Monoclinic Ca2PbSnO6 from first principles

This crystal was built from Sr2PbSnO6 (P21/c) by replacing Sr by Ca.

r2SCAN: meta-GGA DFT, gave the structure
HSE06: hybrid DFT, relaxed for itself
PBEsol: plane-wave DFT, relaxed for itself

Computing times, on virtual CPUs of a shared AMD EPYC server
Method | k-points | One run
r2SCAN | 5×4×3 | 80 s on 1 CPU
PBEsol | 5×4×3 | 42 s on 1 CPU
r2SCAN+rVV10 | 5×4×3 | 53 s on 1 CPU
r2SCANh | 3×3×2 | 52 s on 2 CPUs
HSE06 | 3×3×2 | 79 s on 1 CPU
One run is the wall time to compute the 20-atom cell from scratch, at fixed geometry with those k-points, plus any analysis of its bands, orbitals and charges, which differs between methods. Semilocal runs correct the energies, forces and stresses of r2SCANh and HSE06 for a coarse k-mesh, and a single run's time leaves them out.

Spin-orbit coupling is left out of the properties listed below, though the crystal holds Pb. The HSE06 k-mesh is coarse, which can put its gap about 0.05 eV off.

Property | Method and value
Band gap (eV) | r2SCAN gives 2.03, HSE06 gives 2.80, PBEsol gives 1.63
Formation energy (eV/atom) | r2SCAN gives −2.221, HSE06 gives −2.007, PBEsol gives −2.079
Volume per atom (Å³) | r2SCAN gives 13.01, HSE06 gives 12.92, PBEsol gives 12.99
Mean static permittivity | r2SCAN gives 22.8, PBEsol gives 31.4

In r2SCAN the valence edge is mainly O p.

At 0 K, r2SCAN finds no imaginary vibration at the zone centre.

The crystal is monoclinic (P21/c). Its primitive cell in fractional coordinates:
a, b, c = 5.586, 5.802, 9.785 Å; α, β, γ = 90°, 124.85°, 90°
O 0.141 0.5498 0.7571
O 0.859 0.4502 0.2429
O 0.859 0.0498 0.7429
O 0.141 0.9502 0.2571
O 0.2585 0.1911 0.5586
O 0.7415 0.8089 0.4414
O 0.7415 0.6911 0.9414
O 0.2585 0.3089 0.0586
O 0.3768 0.7048 0.5633
O 0.6232 0.2952 0.4367
O 0.6232 0.2048 0.9367
O 0.3768 0.7952 0.0633
Ca 0.2655 0.5579 0.2491
Ca 0.7345 0.4421 0.7509
Ca 0.7345 0.0579 0.2509
Ca 0.2655 0.9421 0.7491
Sn 0.5 0.5 0
Sn 0.5 0 0.5
Pb 0 0.5 0.5
Pb 0 0 0